Relaxed structures: VAu6Cu

One point defect at a time was put into VAu6Cu: V-on-Cu antisite; Au vacancy (site 2 of 4). The perfect cell has 32 atoms. Its lattice was held, and the atoms relaxed.

VAu6Cu (Pmmm), spin-polarized, relaxed in r2SCAN:
{"group": "Pmmm", "cell": {"a": 4.06, "b": 4.063, "c": 8.061}, "sites": [["Au", "1f", 0.5, 0.5, 0], ["Au", "1h", 0.5, 0.5, 0.5], ["Au", "2r", 0, 0.5, 0.2536], ["Au", "2s", 0.5, 0, 0.2533], ["Cu", "1c", 0, 0, 0.5], ["V", "1a", 0, 0, 0]]}

VAu6Cu (Pmmm), spin-polarized, relaxed in PBEsol:
{"group": "Pmmm", "cell": {"a": 4.019, "b": 4.024, "c": 7.977}, "sites": [["Au", "1f", 0.5, 0.5, 0], ["Au", "1h", 0.5, 0.5, 0.5], ["Au", "2r", 0, 0.5, 0.2523], ["Au", "2s", 0.5, 0, 0.2525], ["Cu", "1c", 0, 0, 0.5], ["V", "1a", 0, 0, 0]]}

A neutral V-on-Cu antisite in VAu6Cu (Pmmm), 32-atom cell, spin-polarized, relaxed in r2SCAN:
32
Lattice="0 -8.1195 0 8.1258 0 0 4.0629 0 8.0612" pbc="T T T"
Au 2.04 -6.092 0.002
Au 6.086 -6.092 0.002
V 4.063 -4.06 0.023
Au 2.04 -2.027 0.002
Au 6.086 -2.027 0.002
V 8.126 0 0.011
Au 4.063 -6.103 2.041
Au 8.126 -6.09 2.035
Au 2.009 -4.06 2.038
Au 6.117 -4.06 2.038
Au 4.063 -2.016 2.041
Au 8.126 -2.03 2.035
Au 2.022 0 2.034
Au 6.104 0 2.034
Au 6.097 -6.097 4.03
Au 10.155 -6.097 4.03
Cu 8.126 -4.06 4.027
Au 6.097 -2.022 4.03
Au 10.155 -2.022 4.03
Cu 4.063 0 4.018
Cu 8.126 0 4.028
V 4.063 -4.06 4.069
Au 4.063 -6.11 6.036
Au 8.126 -6.091 6.011
Au 6.121 -4.06 6.031
Au 10.131 -4.06 6.031
Au 4.063 -2.009 6.036
Au 8.126 -2.028 6.011
Au 6.101 0 6.022
Au 10.151 0 6.022
V 4.063 -4.06 8.019
V 8.126 0 8.04

A neutral V-on-Cu antisite in VAu6Cu (Pmmm), 32-atom cell, spin-polarized, relaxed in PBEsol:
32
Lattice="0 -8.0386 0 8.048 0 0 4.024 0 7.9774" pbc="T T T"
Au 2.016 -6.033 0
Au 6.032 -6.033 0
V 4.024 -4.019 0.022
Au 2.016 -2.006 0
Au 6.032 -2.006 0
V 8.048 0 0.02
Au 4.024 -6.035 2.009
Au 8.048 -6.022 2.009
Au 1.998 -4.019 2.008
Au 6.05 -4.019 2.008
Au 4.024 -2.003 2.009
Au 8.048 -2.016 2.009
Au 2.007 0 2.008
Au 6.041 0 2.008
Au 6.037 -6.032 3.988
Au 10.059 -6.032 3.988
V 4.024 -4.019 4.034
Cu 8.048 -4.019 3.99
Au 6.037 -2.006 3.988
Au 10.059 -2.006 3.988
Cu 4.024 0 3.983
Cu 8.048 0 3.98
Au 4.024 -6.047 5.976
Au 8.048 -6.031 5.96
Au 6.054 -4.019 5.977
Au 10.042 -4.019 5.977
Au 4.024 -1.992 5.976
Au 8.048 -2.008 5.96
Au 6.04 0 5.963
Au 10.056 0 5.963
V 4.024 -4.019 7.931
V 8.048 0 7.951

A neutral Au vacancy (site 2 of 4) in VAu6Cu (Pmmm), 32-atom cell, spin-polarized, relaxed in r2SCAN:
{"group": "Cmmm", "cell": {"a": 8.126, "b": 16.122, "c": 8.12}, "sites": [["Au", "2a", 0, 0, 0], ["Au", "2b", 0, 0.5, 0], ["Au", "2c", 0, 0.5, 0.5], ["Au", "4i", 0, 0.2501, 0], ["Au", "4j", 0, 0.2462, 0.5], ["Au", "8n", 0, 0.1166, 0.2564], ["Au", "8n", 0, 0.3746, 0.2537], ["Au", "8p", 0.2483, 0.1245, 0], ["Au", "8q", 0.2452, 0.1169, 0.5], ["Cu", "8o", 0.2478, 0.5, 0.2475], ["V", "8m", 0.25, 0.25, 0.2538]]}

A neutral Au vacancy (site 2 of 4) in VAu6Cu (Pmmm), 32-atom cell, spin-polarized, relaxed in PBEsol:
{"group": "Cmmm", "cell": {"a": 8.048, "b": 15.955, "c": 8.039}, "sites": [["Au", "2a", 0, 0, 0], ["Au", "2c", 0, 0.5, 0.5], ["Au", "2d", 0, 0, 0.5], ["Au", "4i", 0, 0.2526, 0], ["Au", "4j", 0, 0.2499, 0.5], ["Au", "8n", 0, 0.1249, 0.2468], ["Au", "8n", 0, 0.3812, 0.245], ["Au", "8p", 0.2455, 0.3815, 0], ["Au", "8q", 0.2483, 0.3752, 0.5], ["Cu", "8o", 0.2487, 0, 0.2519], ["V", "8m", 0.25, 0.25, 0.2466]]}
